Relaxed structures: RbAuS2O8

In RbAuS2O8, a fraction x of the S atoms was replaced by Se. Every composition used one cell of 12 atoms with 2 of these sites, and the atoms and the lattice relaxed.

RbAuS2O8 (P-1), relaxed in LDA (VASP):
{"group": "P-1", "cell": {"a": 4.139, "b": 4.838, "c": 8.691, "alpha": 77.55, "beta": 89.11, "gamma": 74.04}, "sites": [["Au", "1g", 0, 0.5, 0.5], ["O", "2i", 0.2143, 0.7494, 0.5929], ["O", "2i", 0.2411, 0.6044, 0.3077], ["O", "2i", 0.3177, 0.4524, 0.8671], ["O", "2i", 0.4573, 0.1268, 0.229], ["Rb", "1a", 0, 0, 0], ["S", "2i", 0.4552, 0.6224, 0.7395]]}

RbAuS2O8 (P-1), relaxed in mBEEF (VASP):
{"group": "P-1", "cell": {"a": 4.266, "b": 5.066, "c": 8.886, "alpha": 78.23, "beta": 89.22, "gamma": 75.85}, "sites": [["Au", "1g", 0, 0.5, 0.5], ["O", "2i", 0.2235, 0.729, 0.5971], ["O", "2i", 0.2537, 0.5926, 0.3156], ["O", "2i", 0.3307, 0.4457, 0.8576], ["O", "2i", 0.4525, 0.1531, 0.2308], ["Rb", "1a", 0, 0, 0], ["S", "2i", 0.4596, 0.6116, 0.7353]]}

RbAuSeSO8 (P1), relaxed in PBEsol (our DFT code) (doubtful: two programs disagree under PBEsol):
12
Lattice="4.2541 -0.0368 -0.004 1.3823 5.077 -0.1172 0.2162 2.0397 8.8329" pbc="T T T"
Rb 5.632 5.04 -0.04
O 3.681 3.117 1.171
O 2.208 1.298 1.958
S 2.911 2.528 2.248
O 1.949 3.671 2.673
O 3.784 2.176 3.477
Au 0.797 3.523 4.297
O 1.975 4.909 5.088
O 3.996 3.291 5.963
Se 2.943 4.565 6.473
O 3.683 5.972 6.769
O 2.14 3.908 7.717

RbAuSeSO8 (P1), relaxed in LDA (VASP):
12
Lattice="4.1792 -0.0077 0.0078 1.3909 4.745 0.0086 0.2508 2.1102 8.6133" pbc="T T T"
Rb 5.556 4.738 0.082
O 3.665 2.847 1.169
O 2.198 1.074 2.022
S 2.881 2.319 2.256
O 1.903 3.461 2.601
O 3.718 2.055 3.517
Au 0.817 3.384 4.252
O 2.012 4.782 4.957
O 4.02 3.26 5.967
Se 2.94 4.54 6.385
O 3.664 5.973 6.603
O 2.12 3.97 7.664

RbAuSeSO8 (P1), relaxed in mBEEF (VASP):
12
Lattice="4.318 -0.0579 0.0077 1.3792 5.0125 -0.0457 0.2336 2.1341 8.8136" pbc="T T T"
Rb 5.689 4.955 0.05
O 3.703 3.019 1.25
O 2.282 1.234 2.069
S 2.952 2.463 2.325
O 1.975 3.573 2.71
O 3.822 2.179 3.543
Au 0.803 3.531 4.321
O 2.007 4.911 5.074
O 4.055 3.383 5.995
Se 2.981 4.64 6.458
O 3.703 6.058 6.71
O 2.185 4.025 7.718

RbAuSeSO8 (P1), relaxed in HSE06 (VASP):
12
Lattice="4.3189 -0.0287 0.0163 1.4133 5.1101 -0.058 0.266 2.1467 8.8575" pbc="T T T"
Rb 5.728 5.08 0.044
O 3.74 3.136 1.262
O 2.33 1.329 2.068
S 2.989 2.563 2.331
O 1.997 3.659 2.727
O 3.856 2.288 3.555
Au 0.836 3.589 4.337
O 2.049 4.942 5.113
O 4.092 3.45 6.017
Se 3.01 4.677 6.491
O 3.72 6.092 6.756
O 2.216 4.046 7.736

RbAuSe2O8 (P-1), relaxed in PBEsol (our DFT code):
{"group": "P-1", "cell": {"a": 4.333, "b": 5.378, "c": 9.2, "alpha": 75.79, "beta": 87.66, "gamma": 74.24}, "sites": [["Au", "1g", 0, 0.5, 0.5], ["O", "2i", 0.1946, 0.7324, 0.5822], ["O", "2i", 0.2175, 0.6092, 0.3104], ["O", "2i", 0.3162, 0.4243, 0.8802], ["O", "2i", 0.485, 0.1227, 0.2335], ["Rb", "1a", 0, 0, 0], ["Se", "2i", 0.4466, 0.6111, 0.7389]]}

RbAuSe2O8 (P-1), relaxed in LDA (VASP):
{"group": "P-1", "cell": {"a": 4.316, "b": 5.0, "c": 8.993, "alpha": 73.95, "beta": 84.12, "gamma": 73.25}, "sites": [["Au", "1b", 0, 0, 0.5], ["O", "2i", 0.2046, 0.8998, 0.7015], ["O", "2i", 0.2094, 0.3169, 0.4313], ["O", "2i", 0.2998, 0.3376, 0.1122], ["O", "2i", 0.4894, 0.6901, 0.25], ["Rb", "1a", 0, 0, 0], ["Se", "2i", 0.4397, 0.3746, 0.2639]]}

RbAuSe2O8 (P-1), relaxed in HSE06 (VASP):
{"group": "P-1", "cell": {"a": 4.499, "b": 5.517, "c": 9.236, "alpha": 74.07, "beta": 84.15, "gamma": 71.07}, "sites": [["Au", "1b", 0, 0, 0.5], ["O", "2i", 0.192, 0.2878, 0.429], ["O", "2i", 0.2283, 0.901, 0.6903], ["O", "2i", 0.3038, 0.3012, 0.1252], ["O", "2i", 0.4469, 0.6315, 0.2598], ["Rb", "1a", 0, 0, 0], ["Se", "2i", 0.4196, 0.3431, 0.273]]}
